Relaxed structures: Ni6AuHg

Biaxial strain was applied to Ni6AuHg in the (11-20) plane. Positive strain is tensile. The atoms and the rest of the lattice relaxed, so that the only stress is the imposed one.

Ni6AuHg (P-6m2), +0.75% biaxial strain in the (11-20) plane, spin-polarized, relaxed in PBEsol (VASP):
{"group": "Amm2", "cell": {"a": 4.247, "b": 5.159, "c": 9.074}, "sites": [["Au", "2b", 0.5, 0, 0.6687], ["Hg", "2a", 0, 0, 0.3312], ["Ni", "2a", 0, 0, 0.8407], ["Ni", "2b", 0.5, 0, 0.1553], ["Ni", "4d", 0, 0.2419, 0.0788], ["Ni", "4e", 0.5, 0.2358, 0.9232]]}

Ni6AuHg (P-6m2), +1.5% biaxial strain in the (11-20) plane, spin-polarized, relaxed in PBEsol (VASP):
{"group": "Amm2", "cell": {"a": 4.279, "b": 5.125, "c": 9.142}, "sites": [["Au", "2b", 0.5, 0, 0.6705], ["Hg", "2a", 0, 0, 0.3294], ["Ni", "2a", 0, 0, 0.8412], ["Ni", "2b", 0.5, 0, 0.1548], ["Ni", "4d", 0, 0.2436, 0.0779], ["Ni", "4e", 0.5, 0.2376, 0.9241]]}

Ni6AuHg (P-6m2), +2.25% biaxial strain in the (11-20) plane, spin-polarized, relaxed in PBEsol (VASP):
{"group": "Amm2", "cell": {"a": 4.31, "b": 5.094, "c": 9.209}, "sites": [["Au", "2b", 0.5, 0, 0.672], ["Hg", "2a", 0, 0, 0.3278], ["Ni", "2a", 0, 0, 0.8417], ["Ni", "2b", 0.5, 0, 0.1544], ["Ni", "4d", 0, 0.2451, 0.077], ["Ni", "4e", 0.5, 0.239, 0.9251]]}

Ni6AuHg (P-6m2), +2.25% biaxial strain in the (11-20) plane, other dimensions held, spin-polarized, relaxed in PBEsol (VASP):
{"group": "Amm2", "cell": {"a": 4.31, "b": 5.2, "c": 9.209}, "sites": [["Au", "2b", 0.5, 0, 0.6696], ["Hg", "2a", 0, 0, 0.3302], ["Ni", "2a", 0, 0, 0.8415], ["Ni", "2b", 0.5, 0, 0.1542], ["Ni", "4d", 0, 0.2423, 0.0782], ["Ni", "4e", 0.5, 0.2356, 0.9241]]}
